Cd2Hg4S3Se3 (P3m1)

Cd2Hg4S3Se3 was modelled from Cd2Zn4S3Se3 (P3m1; itself made from ZnS by substitution) by replacing Zn by Hg.

PBEsol: plane-wave DFT (VASP), gave the structure
HSE06: hybrid DFT (VASP), relaxed for itself
PET-MAD-S 1.6+D3(BJ): machine-learned potential, relaxed for itself

Computing times, on virtual CPUs of a shared Intel Xeon server
Method | k-points | One run
PBEsol (VASP) | 8×8×1 | 2.7 min on 1 CPU
r2SCAN (VASP) | 8×8×1 | 2.7 min on 6 CPUs
HSE12s (VASP) | 4×4×1 | 3.6 min on 16 CPUs
HSE06 (VASP) | 4×4×1 | 4 min on 16 CPUs
PET-MAD-S 1.6+D3(BJ) | n/a | under 1 s on 1 CPU
One run is the wall time to compute the 12-atom cell from scratch, at fixed geometry with those k-points, plus any analysis of its bands, orbitals and charges, which differs between methods. Semilocal runs correct the energies, forces and stresses of HSE12s (VASP) and HSE06 (VASP) for a coarse k-mesh, and a single run's time leaves them out.

Spin-orbit coupling is left out of the properties listed below, though the crystal holds Hg. The formation energy's elemental references include the S8 molecule. The HSE06 k-mesh is coarse, which can put its gap about 0.1 eV off.

Property | Method and value
Band gap (eV) | PBEsol gives 0.00, HSE06 gives 0.41
Formation energy (eV/atom) | PBEsol gives −0.306, HSE06 gives −0.409, PET-MAD-S 1.6+D3(BJ) gives −0.423
Volume per atom (Å³) | PBEsol gives 26.98, HSE06 gives 27.57, PET-MAD-S 1.6+D3(BJ) gives 27.17
Bulk modulus (GPa) | PBEsol gives 55, PET-MAD-S 1.6+D3(BJ) gives 53
Harmonic-mean electron mass (m_e) | HSE06 gives 0.050
Harmonic-mean hole mass (m_e) | HSE06 gives 0.16

It has no band gap in PBEsol.

At 0 K, PBEsol finds no imaginary vibration at the zone centre.

The crystal is trigonal (P3m1). Its primitive cell in POSCAR format:
Cd2Hg4S3Se3
1.0
4.2416 0 0
-2.1208 3.6733 0
0 0 20.7812
S Hg Se Cd
3 4 3 2
Direct
0.3333 0.6667 0.9588
0.3333 0.6667 0.2911
0 0 0.6263
0.6667 0.3333 0.3284
0.6667 0.3333 0.6644
0 0 0.5039
0 0 0.9966
0.6667 0.3333 0.4566
0.6667 0.3333 0.7924
0 0 0.1248
0.3333 0.6667 0.8372
0.3333 0.6667 0.1693

Cd has 1 S at 2.53 and 3 Se at 2.62 Å.